Relaxed structures: InAlSe2

A uniaxial stress strained InAlSe2 along [100]. Positive strain is tensile. Indices refer to the conventional cell of the ordered crystal (Cm). The atoms and the rest of the lattice relaxed, so that the only stress is the imposed one.

InAlSe2 (Cm), -2% uniaxial strain along [100], relaxed in PBE+D3(BJ):
{"group": "Cm", "cell": {"a": 11.138, "b": 3.943, "c": 14.087, "beta": 109.74}, "sites": [["Al", "2a", 0.1182, 0, 0.9976], ["Al", "2a", 0.3688, 0.5, 0.3364], ["Al", "2a", 0.3868, 0.5, 0.0126], ["In", "2a", 0.0945, 0, 0.3075], ["In", "2a", 0.1134, 0, 0.651], ["In", "2a", 0.3955, 0.5, 0.6979], ["Se", "2a", 0.1577, 0.5, 0.9012], ["Se", "2a", 0.1627, 0.5, 0.2032], ["Se", "2a", 0.1694, 0.5, 0.5472], ["Se", "2a", 0.3396, 0, 0.802], ["Se", "2a", 0.3456, 0, 0.4344], ["Se", "2a", 0.3478, 0, 0.109]]}

InAlSe2 (Cm), -1% uniaxial strain along [100], relaxed in PBE+D3(BJ):
{"group": "Cm", "cell": {"a": 11.251, "b": 3.943, "c": 13.847, "beta": 110.03}, "sites": [["Al", "2a", 0.1185, 0, 0], ["Al", "2a", 0.3687, 0.5, 0.3341], ["Al", "2a", 0.3863, 0.5, 0.0111], ["In", "2a", 0.0954, 0, 0.3092], ["In", "2a", 0.1139, 0, 0.6529], ["In", "2a", 0.395, 0.5, 0.6963], ["Se", "2a", 0.1566, 0.5, 0.9007], ["Se", "2a", 0.1612, 0.5, 0.2012], ["Se", "2a", 0.1679, 0.5, 0.546], ["Se", "2a", 0.3411, 0, 0.8037], ["Se", "2a", 0.3468, 0, 0.4346], ["Se", "2a", 0.3488, 0, 0.1102]]}

InAlSe2 (Cm), +1% uniaxial strain along [100], relaxed in PBE+D3(BJ):
{"group": "Cm", "cell": {"a": 11.478, "b": 3.938, "c": 13.446, "beta": 110.57}, "sites": [["Al", "2a", 0.119, 0, 0.0046], ["Al", "2a", 0.3682, 0.5, 0.3291], ["Al", "2a", 0.3855, 0.5, 0.0081], ["In", "2a", 0.0971, 0, 0.3133], ["In", "2a", 0.115, 0, 0.6575], ["In", "2a", 0.3936, 0.5, 0.6922], ["Se", "2a", 0.1551, 0.5, 0.9001], ["Se", "2a", 0.1583, 0.5, 0.1979], ["Se", "2a", 0.1648, 0.5, 0.5441], ["Se", "2a", 0.3441, 0, 0.8062], ["Se", "2a", 0.349, 0, 0.4344], ["Se", "2a", 0.3503, 0, 0.1124]]}

InAlSe2 (Cm), +2% uniaxial strain along [100], relaxed in PBE+D3(BJ):
{"group": "Cm", "cell": {"a": 11.592, "b": 3.934, "c": 13.265, "beta": 110.79}, "sites": [["Al", "2a", 0.1193, 0, 0.0072], ["Al", "2a", 0.3678, 0.5, 0.326], ["Al", "2a", 0.3852, 0.5, 0.0065], ["In", "2a", 0.0981, 0, 0.3159], ["In", "2a", 0.1158, 0, 0.6604], ["In", "2a", 0.3928, 0.5, 0.6897], ["Se", "2a", 0.1546, 0.5, 0.9], ["Se", "2a", 0.1569, 0.5, 0.1963], ["Se", "2a", 0.1632, 0.5, 0.5433], ["Se", "2a", 0.3456, 0, 0.8073], ["Se", "2a", 0.3499, 0, 0.434], ["Se", "2a", 0.3508, 0, 0.1135]]}

InAlSe2 (Cm), +2% uniaxial strain along [100], other dimensions held, relaxed in PBE+D3(BJ):
{"group": "Cm", "cell": {"a": 11.592, "b": 3.941, "c": 13.667, "beta": 110.7}, "sites": [["Al", "2a", 0.1191, 0, 0.0039], ["Al", "2a", 0.3678, 0.5, 0.3295], ["Al", "2a", 0.3859, 0.5, 0.0087], ["In", "2a", 0.096, 0, 0.3116], ["In", "2a", 0.115, 0, 0.658], ["In", "2a", 0.3939, 0.5, 0.6926], ["Se", "2a", 0.1561, 0.5, 0.9017], ["Se", "2a", 0.1593, 0.5, 0.1992], ["Se", "2a", 0.1655, 0.5, 0.5466], ["Se", "2a", 0.3436, 0, 0.8046], ["Se", "2a", 0.3478, 0, 0.4327], ["Se", "2a", 0.3499, 0, 0.1109]]}
